Crystal record: W2CoNi2Si4 (P3m1)

W2CoNi2Si4 was built from Mo2CoNi2Si4 (P3m1; itself made from NiSi2 by substitution) by replacing Mo by W.

Method
Structure relaxed by r2SCAN in our DFT code. Relaxed separately: the hybrid HSE06 (our DFT code) and PBEsol (our DFT code).

Computing times, on virtual CPUs of a shared AMD EPYC server
Method | k-points | One run
r2SCAN (our DFT code) | 9×9×3 | 47 s on 1 CPU
r2SCAN (VASP) | 9×9×3 | not given
PBEsol (our DFT code) | 9×9×3 | 32 s on 1 CPU
SCAN (VASP) | 9×9×3 | not given
MGGAC (VASP) | 9×9×3 | not given
HSE06 (our DFT code) | 9×9×3 | 68 s on 4 CPUs
One run is the wall time to compute the 9-atom cell from scratch, at fixed geometry with those k-points, plus any analysis of its bands, orbitals and charges, which differs between methods.

A machine-learned potential finds that this structure, once disturbed, distorts and gains at least 97 meV per atom. The properties listed below are for a state with no moment on Co or Ni. HSE06 tends to make a metal's bands too wide and its moments too large, so a GGA is often nearer to measurement. The density of states is a broadened average over interpolated bands, and can be 20% or more from the value at the Fermi level itself.

Properties
Property | r2SCAN | HSE06 | PBEsol
Formation energy (eV/atom) | 0.001 | 0.063 | −0.097
Volume per atom (Å³) | 13.88 | 13.77 | 13.80
Bulk modulus (GPa) | n/a | n/a | 200
Density of states at E_F (states/eV per atom) | 0.29 | 0.22 | 0.32
Shear modulus (GPa) | n/a | n/a | 76

It has no band gap in r2SCAN, and the states at the Fermi level are mainly W d and Ni d. It has none in HSE06 either. The machine-learned potential PET-OMat-S disagrees on the shear modulus, giving 52 GPa.

Stability
At 0 K, the machine-learned potential PET-OMat-S finds it unstable, with imaginary vibration in a supercell of 36 atoms (down to 71i cm⁻¹).

Structure
The crystal is trigonal (P3m1). Its primitive cell in fractional coordinates:
a, b, c = 3.716, 3.716, 10.447 Å; α, β, γ = 90°, 90°, 120°
Si 0.6667 0.3333 0.9224
Si 0.6667 0.3333 0.4038
Si 0 0 0.2456
Si 0.3333 0.6667 0.1077
Co 0.3333 0.6667 0.3298
Ni 0 0 0.0222
Ni 0.6667 0.3333 0.6343
W 0 0 0.77
W 0.3333 0.6667 0.5641